Ca2MnGaF9 (P21)

The starting structure is that of Ba2CuAlF9 (P21), with Cu replaced by Mn, Al replaced by Ga, and Ba replaced by Ca.

VASP relaxed the atoms and the lattice in PBE+U, with PBE PAW potentials (F, Ca_pv, Mn_pv, Ga_d), a 520 eV cutoff, Gaussian smearing of 0.05 eV, U = 3.9 eV on Mn d and 4×3×3 k-points along the computed cell's own vectors. r2SCAN was run once at that geometry, with no U, from the same starting spins. The spins are collinear and spin–orbit coupling is left out, so no moment has an orbital part. An atom's moment is the part within a sphere round it, so the atoms' moments needn't add up to the cell's. In a test, such moments on V to Ni lay typically 0.2 to 0.4 μB from measured ordered moments. In a test, a search of spin orders like the one below ended with antiparallel spins for three in four known antiferromagnets, and with parallel ones for seven in eight ferromagnets.

Computing times, on virtual CPUs of a shared Intel Xeon server
Method | k-points | Work | Runs | Total CPU time
PBE+U (VASP) | 4×3×3 | 1 cell of 26 atoms, relaxed | 3 | 3 h
r2SCAN (VASP) | 4×3×3 | 1 cell of 26 atoms, fixed geometry | 1 | 1.7 h
A total includes any relaxation, mostly from another method's geometry, and further runs for band edges, spin states, other properties or references, whose cells and meshes can differ.

The PBE+U formation energy is against the pure elements, each relaxed by the same method but with no U on Mn. It includes the fitted corrections of Wang et al. (2021) that the Materials Project uses: −0.462 eV for each F and −1.668 eV for each Mn. In a test on known compounds, such values lay typically 0.05 eV per atom from measured enthalpies, and over 0.18 in one case of ten. It doesn't show whether the crystal is stable against other compounds.

The crystal is monoclinic, P21 (No. 4), with a = 5.713 Å, b = 7.272 Å, c = 8.709 Å, β = 93.8°. These and the sites are of the conventional cell, and the computed one has 26 atoms.

Element | Site | Position | Spin moment in PBE+U (μB) | Spin moment in r2SCAN (μB)
F | 2a | 0.9191, 0.1307, 0.1516 | 0.02 | 0.03
F | 2a | 0.0084, 0.7827, 0.2693 | 0.00 | 0.00
F | 2a | 0.3991, 0.2022, 0.1843 | 0.02 | 0.04
F | 2a | 0.5559, 0.3547, 0.6832 | 0.00 | 0.00
F | 2a | 0.8407, 0.4937, 0.0678 | 0.02 | 0.04
F | 2a | 0.7926, 0.1744, 0.4540 | 0.01 | 0.02
F | 2a | 0.1003, 0.4104, 0.3571 | 0.01 | 0.01
F | 2a | 0.3468, 0.5574, 0.1308 | 0.00 | 0.00
F | 2a | 0.4111, 0.0277, 0.5929 | 0.02 | 0.02
Ca | 2a | 0.1470, 0.3179, 0.9854 | 0.00 | 0.00
Ca | 2a | 0.1733, 0.0760, 0.3623 | 0.00 | 0.00
Mn | 2a | 0.7086, 0.3407, 0.2410 | 4.67 | 4.62
Ga | 2a | 0.2821, 0.6314, 0.3328 | 0.00 | 0.00

Property | Method and value
Net spin moment of the 26-atom cell | PBE+U gives 10.00 μB, r2SCAN gives 10.00 μB
Formation energy | PBE+U gives −3.498 eV/atom
Volume | PBE+U gives 13.88 Å³ per atom

In PBE+U the state given has parallel spins, and a gap at the computed k-points. Its spins started with sizes of 5 μB on Mn. The crystal was first relaxed from a start with parallel spins, and one other pattern of signs was then tried at that geometry. The first state is the one given. The other had antiparallel spins that cancel, and lay within 1 meV per atom of Mn of it, above or below. So small a difference leaves the true order open. The relaxation kept the symmetry of the atoms and their starting spins. Any distortions of under 0.02 Å were then averaged out.